Computed properties of Cs2PbGeI4Br2 (I4/mmm)

This crystal was modelled from CsGeCl3 (R3m) by replacing 50% of the Ge by Pb in an ordered pattern, then replacing Cl by I, then replacing 33.3% of the I by Br in an ordered pattern.

The geometry is from PBEsol (our DFT code, 420 eV cutoff) under symmetry constraints. Single-point runs followed with the hybrid HSE06@PBE (GPAW). Values from the machine-learned potential PET-OMat-S follow a separate relaxation.

Computing times, on virtual CPUs of a shared Intel Xeon (Granite Rapids) server
Method | k-points | One run
PBEsol (our DFT code) | 4×4×4 | 83 s on 1 CPU
HSE06@PBE (GPAW) | 2×2×2 | not given
PET-OMat-S | n/a | under 1 s on 1 CPU
One run is the wall time to compute the 10-atom cell from scratch, at fixed geometry with those k-points, plus any analysis of its bands, orbitals and charges, which differs between methods.

A machine-learned potential finds that this structure, once disturbed, distorts and gains at least 13 meV per atom. Spin-orbit coupling is left out of the properties listed below, though the crystal holds I and Pb. The formation energy's elemental references include the Br2 molecule and the I2 molecule.

data_Cs2PbGeI4Br2
_symmetry_space_group_name_H-M 'I4/mmm'
_symmetry_Int_Tables_number 139
_cell_length_a 8.562
_cell_length_b 8.562
_cell_length_c 11.311
_cell_angle_alpha 90
_cell_angle_beta 90
_cell_angle_gamma 90
loop_
_atom_site_label
_atom_site_fract_x
_atom_site_fract_y
_atom_site_fract_z
I1 0.2416 0.2416 0
Br1 0 0 0.2406
Pb1 0 0 0.5
Ge1 0 0 0
Cs1 0 0.5 0.25

Ge has 2 Br at 2.72 and 4 I at 2.93 Å; Pb has 2 Br at 2.93 and 4 I at 3.13 Å.

At 0 K, PBEsol finds it unstable, with imaginary vibration at the zone centre (down to 26i cm⁻¹).

Property | Method and value
Band gap (eV) | PBEsol gives 0.72, HSE06@PBE gives 1.18
Formation energy (eV/atom) | PBEsol gives −1.174, PET-OMat-S gives −1.139
Volume per atom (Å³) | PBEsol gives 41.46, PET-OMat-S gives 44.76

In PBEsol the gap is direct in this ordered cell; the valence edge is mainly I p, Br p and Ge s; the conduction edge is mainly Pb p and Ge p.